ScTa6Nb2 (P-3m1)

This crystal was built from TiTa6Nb2 (P-3m1) by replacing Ti by Sc.

Method
VASP relaxed the cell in r2SCAN, with PBE PAW potentials (Sc_sv, Nb_sv, Ta_pv), a 450 eV cutoff, Gaussian smearing of 0.1 eV. That geometry also served for the hybrid HSE06 (VASP). A copy was also relaxed with PBEsol (VASP) and the machine-learned potential PET-OMat-S.

Computing times, on virtual CPUs of a shared Intel Xeon server
Method | k-points | One run
r2SCAN (VASP) | 8×8×4 | not given
r2SCAN (GPAW) | 8×8×4 | 26 min on 8 CPUs
PBEsol (VASP) | 8×8×4 | not given
SCAN (VASP) | 8×8×4 | not given
SCAN+rVV10 (VASP) | 8×8×4 | not given
HSE06 (VASP) | 8×8×4 | not given
PET-OMat-S | n/a | 1 s on 1 CPU
One run is the wall time to compute the 9-atom cell from scratch, at fixed geometry with those k-points, plus any analysis of its bands, orbitals and charges, which differs between methods. HSE06 (VASP) takes its exact exchange from every second k-point along each axis.

HSE06 tends to make a metal's bands too wide and its moments too large, so a GGA is often nearer to measurement. The density of states is a broadened average over interpolated bands, and can be 20% or more from the value at the Fermi level itself.

Structure
data_ScTa6Nb2
_symmetry_space_group_name_H-M 'P-3m1'
_symmetry_Int_Tables_number 164
_cell_length_a 4.704
_cell_length_b 4.704
_cell_length_c 8.726
_cell_angle_alpha 90
_cell_angle_beta 90
_cell_angle_gamma 120
loop_
_atom_site_label
_atom_site_fract_x
_atom_site_fract_y
_atom_site_fract_z
Sc1 0 0 0
Nb1 0.3333 0.6667 0.4526
Ta1 0 0 0.3334
Ta2 0.3333 0.6667 0.1377
Ta3 0.6667 0.3333 0.2172

Stability
At 0 K, PET-OMat-S finds no imaginary vibration in a supercell of 72 atoms. In r2SCAN it is unstable against its elements.

Properties
Property | r2SCAN | HSE06 | PBEsol | PET-OMat-S
Formation energy (eV/atom) | 0.080 | n/a | 0.083 | 0.082
Volume per atom (Å³) | 18.58 | n/a | 18.04 | 18.76
Bulk modulus (GPa) | n/a | n/a | n/a | 154
Density of states at E_F (states/eV per atom) | 1.13 | 0.80 | 1.25 | n/a

It has no band gap in r2SCAN, and the states at the Fermi level are mainly Ta d. It has none in HSE06 either.